SrCd2Bi2 (P-3m1)

This crystal was derived from SrCd2As2 (P-3m1) by replacing As by Bi.

How was it computed?
VASP relaxed the cell in r2SCAN, with PBE PAW potentials (Sr_sv, Cd, Bi_d), a 450 eV cutoff, Gaussian smearing of 0.1 eV. A copy was also relaxed with PBEsol (VASP) and the machine-learned potential MACE-MPA-0.

Computing times, on virtual CPUs of a shared AMD EPYC server
Method | k-points | One run
r2SCAN (VASP) | 10×10×5 | 3.9 min on 2 CPUs
PBEsol (VASP) | 10×10×5 | 2.9 min on 1 CPU
MS2 (VASP) | 10×10×5 | 13 min on 1 CPU
HSE06 (VASP) | 6×6×3 | 7.3 min on 16 CPUs
MACE-MPA-0 | n/a | under 1 s on 1 CPU
One run is the wall time to compute the 5-atom cell from scratch, at fixed geometry with those k-points, plus any analysis of its bands, orbitals and charges, which differs between methods.

The density of states is a broadened average over interpolated bands, and can be 20% or more from the value at the Fermi level itself.

Where are the atoms?
The crystal is trigonal (P-3m1). Its primitive cell in POSCAR format:
SrCd2Bi2
1.0
0 -4.2124 2.432
0 4.2124 2.432
-7.9893 0 0
Bi Sr Cd
2 1 2
Direct
0.3333 0.6667 0.2471
0.6667 0.3333 0.7529
0 0 0
0.6667 0.3333 0.3717
0.3333 0.6667 0.6283

What does the calculation predict?
Property | Method and value
Formation energy (eV/atom) | r2SCAN gives −0.498, PBEsol gives −0.377, MACE-MPA-0 gives −0.390
Volume per atom (Å³) | r2SCAN gives 32.74, PBEsol gives 31.59, MACE-MPA-0 gives 33.14
Bulk modulus (GPa) | r2SCAN gives 37, PBEsol gives 37, MACE-MPA-0 gives 30
Density of states at E_F (states/eV per atom) | r2SCAN gives 0.05, PBEsol gives 0.06
Shear modulus (GPa) | r2SCAN gives 16, PBEsol gives 12, MACE-MPA-0 gives 7
Debye temperature from elasticity (K) | r2SCAN gives 151, PBEsol gives 133, MACE-MPA-0 gives 104
Highest phonon at Γ (cm⁻¹) | PBEsol gives 118, MACE-MPA-0 gives 101

It has no band gap in r2SCAN, and the states at the Fermi level are mainly Bi p.

What is known of its stability?
At 0 K, PBEsol finds no imaginary vibration at the zone centre.